Relaxed structures: Al3InN4

A uniaxial stress strained Al3InN4 along [010]. Positive strain is tensile. Indices refer to the conventional cell of the ordered crystal (Cm). The atoms and the rest of the lattice relaxed, so that the only stress is the imposed one.

Al3InN4 (Cm), -0.75% uniaxial strain along [010], relaxed in r2SCAN (VASP):
{"group": "Cm", "cell": {"a": 11.791, "b": 3.178, "c": 5.587, "beta": 117.86}, "sites": [["Al", "2a", 0.0014, 0, 0.6648], ["Al", "2a", 0.2435, 0.5, 0.0755], ["Al", "2a", 0.2539, 0, 0.5874], ["In", "2a", 0.498, 0, 0.1679], ["N", "2a", 0.061, 0.5, 0.8714], ["N", "2a", 0.0754, 0, 0.4363], ["N", "2a", 0.2946, 0, 0.963], ["N", "2a", 0.3124, 0.5, 0.4737]]}

Al3InN4 (Cm), -0.75% uniaxial strain along [010], relaxed in PBEsol (VASP):
{"group": "Cm", "cell": {"a": 11.799, "b": 3.182, "c": 5.587, "beta": 117.88}, "sites": [["Al", "2a", 0.0012, 0, 0.6648], ["Al", "2a", 0.2437, 0.5, 0.0763], ["Al", "2a", 0.2542, 0, 0.5872], ["In", "2a", 0.4977, 0, 0.1677], ["N", "2a", 0.0608, 0.5, 0.8719], ["N", "2a", 0.0752, 0, 0.4353], ["N", "2a", 0.2947, 0, 0.963], ["N", "2a", 0.3125, 0.5, 0.4737]]}

Al3InN4 (Cm), +0.75% uniaxial strain along [010], relaxed in r2SCAN (VASP):
{"group": "Cm", "cell": {"a": 11.751, "b": 3.226, "c": 5.561, "beta": 117.8}, "sites": [["Al", "2a", 0.0016, 0, 0.6655], ["Al", "2a", 0.2437, 0.5, 0.0752], ["Al", "2a", 0.2542, 0, 0.5875], ["In", "2a", 0.4985, 0, 0.1697], ["N", "2a", 0.0605, 0.5, 0.8689], ["N", "2a", 0.0751, 0, 0.4339], ["N", "2a", 0.2942, 0, 0.9644], ["N", "2a", 0.3121, 0.5, 0.4749]]}

Al3InN4 (Cm), +0.75% uniaxial strain along [010], relaxed in PBEsol (VASP):
{"group": "Cm", "cell": {"a": 11.757, "b": 3.23, "c": 5.56, "beta": 117.81}, "sites": [["Al", "2a", 0.2454, 0.5, 0.4127], ["Al", "2a", 0.2562, 0, 0.9241], ["Al", "2a", 0.4985, 0.5, 0.3344], ["In", "2a", 0.0017, 0.5, 0.8304], ["N", "2a", 0.1877, 0, 0.5251], ["N", "2a", 0.2057, 0.5, 0.0355], ["N", "2a", 0.4251, 0.5, 0.5672], ["N", "2a", 0.4397, 0, 0.1307]]}

Al3InN4 (Cm), +1.5% uniaxial strain along [010], other dimensions held, relaxed in r2SCAN (VASP):
{"group": "Cm", "cell": {"a": 11.771, "b": 3.25, "c": 5.574, "beta": 117.83}, "sites": [["Al", "2a", 0.0017, 0, 0.6656], ["Al", "2a", 0.2438, 0.5, 0.0751], ["Al", "2a", 0.2542, 0, 0.5876], ["In", "2a", 0.4989, 0, 0.1703], ["N", "2a", 0.0605, 0.5, 0.8683], ["N", "2a", 0.0748, 0, 0.4331], ["N", "2a", 0.2942, 0, 0.9648], ["N", "2a", 0.312, 0.5, 0.4752]]}

Al3InN4 (Cm), +1.5% uniaxial strain along [010], other dimensions held, relaxed in PBEsol (VASP):
{"group": "Cm", "cell": {"a": 11.778, "b": 3.254, "c": 5.574, "beta": 117.85}, "sites": [["Al", "2a", 0.0016, 0, 0.6658], ["Al", "2a", 0.244, 0.5, 0.0758], ["Al", "2a", 0.2546, 0, 0.5874], ["In", "2a", 0.4987, 0, 0.1701], ["N", "2a", 0.0603, 0.5, 0.8686], ["N", "2a", 0.0746, 0, 0.432], ["N", "2a", 0.2943, 0, 0.9649], ["N", "2a", 0.3121, 0.5, 0.4753]]}
